Relaxed structures: V6SnGe

In V6SnGe, one Ge atom in 4 was replaced by Si or Zn. All runs used one cell of 32 atoms, in which the atoms and the lattice relaxed.

V6SnGe (Pm-3), relaxed in r2SCAN+D3(BJ):
{"group": "Pm-3", "cell": {"a": 4.808}, "sites": [["Ge", "1b", 0.5, 0.5, 0.5], ["Sn", "1a", 0, 0, 0], ["V", "6g", 0, 0.2625, 0.5]]}

Si substituting for Ge in V6SnGe (Pm-3), 1 in 4, relaxed in r2SCAN:
{"group": "Im-3", "cell": {"a": 9.664}, "sites": [["Ge", "6b", 0, 0, 0.5], ["Si", "2a", 0, 0, 0], ["Sn", "8c", 0.25, 0.25, 0.25], ["V", "24g", 0, 0.2451, 0.1184], ["V", "24g", 0, 0.2505, 0.3818]]}

Si substituting for Ge in V6SnGe (Pm-3), 1 in 4, relaxed in PBEsol:
{"group": "Im-3", "cell": {"a": 9.598}, "sites": [["Ge", "6b", 0, 0, 0.5], ["Si", "2a", 0, 0, 0], ["Sn", "8c", 0.25, 0.25, 0.25], ["V", "24g", 0, 0.2459, 0.1177], ["V", "24g", 0, 0.2502, 0.3825]]}

Si substituting for Ge in V6SnGe (Pm-3), 1 in 4, relaxed in r2SCAN+D3(BJ):
{"group": "Im-3", "cell": {"a": 9.603}, "sites": [["Ge", "6b", 0, 0, 0.5], ["Si", "2a", 0, 0, 0], ["Sn", "8c", 0.25, 0.25, 0.25], ["V", "24g", 0, 0.2453, 0.1183], ["V", "24g", 0, 0.2505, 0.3819]]}

Si substituting for Ge in V6SnGe (Pm-3), 1 in 4, relaxed in HSE06:
{"group": "Im-3", "cell": {"a": 9.622}, "sites": [["Ge", "6b", 0, 0, 0.5], ["Si", "2a", 0, 0, 0], ["Sn", "8c", 0.25, 0.25, 0.25], ["V", "24g", 0, 0.2434, 0.1206], ["V", "24g", 0, 0.2512, 0.3796]]}

Si substituting for Ge in V6SnGe (Pm-3), 1 in 4, relaxed in HISS:
{"group": "Im-3", "cell": {"a": 9.589}, "sites": [["Ge", "6b", 0, 0, 0.5], ["Si", "2a", 0, 0, 0], ["Sn", "8c", 0.25, 0.25, 0.25], ["V", "24g", 0, 0.2452, 0.1212], ["V", "24g", 0, 0.2508, 0.3787]]}

Zn substituting for Ge in V6SnGe (Pm-3), 1 in 4, relaxed in r2SCAN:
{"group": "Im-3", "cell": {"a": 9.684}, "sites": [["Ge", "6b", 0, 0, 0.5], ["Sn", "8c", 0.25, 0.25, 0.25], ["V", "24g", 0, 0.2476, 0.3791], ["V", "24g", 0, 0.2548, 0.1184], ["Zn", "2a", 0, 0, 0]]}

Zn substituting for Ge in V6SnGe (Pm-3), 1 in 4, relaxed in PBEsol:
{"group": "Im-3", "cell": {"a": 9.614}, "sites": [["Ge", "6b", 0, 0, 0.5], ["Sn", "8c", 0.25, 0.25, 0.25], ["V", "24g", 0, 0.2485, 0.3806], ["V", "24g", 0, 0.2536, 0.1163], ["Zn", "2a", 0, 0, 0]]}

Zn substituting for Ge in V6SnGe (Pm-3), 1 in 4, relaxed in r2SCAN+D3(BJ):
{"group": "Im-3", "cell": {"a": 9.622}, "sites": [["Ge", "6b", 0, 0, 0.5], ["Sn", "8c", 0.25, 0.25, 0.25], ["V", "24g", 0, 0.2477, 0.3791], ["V", "24g", 0, 0.2546, 0.1183], ["Zn", "2a", 0, 0, 0]]}

Zn substituting for Ge in V6SnGe (Pm-3), 1 in 4, relaxed in HSE06:
{"group": "Im-3", "cell": {"a": 9.646}, "sites": [["Ge", "6b", 0, 0, 0.5], ["Sn", "8c", 0.25, 0.25, 0.25], ["V", "24g", 0, 0.246, 0.3769], ["V", "24g", 0, 0.2594, 0.1187], ["Zn", "2a", 0, 0, 0]]}

Zn substituting for Ge in V6SnGe (Pm-3), 1 in 4, relaxed in HISS:
{"group": "Im-3", "cell": {"a": 9.615}, "sites": [["Ge", "6b", 0, 0, 0.5], ["Sn", "8c", 0.25, 0.25, 0.25], ["V", "24g", 0, 0.2448, 0.3769], ["V", "24g", 0, 0.26, 0.1191], ["Zn", "2a", 0, 0, 0]]}
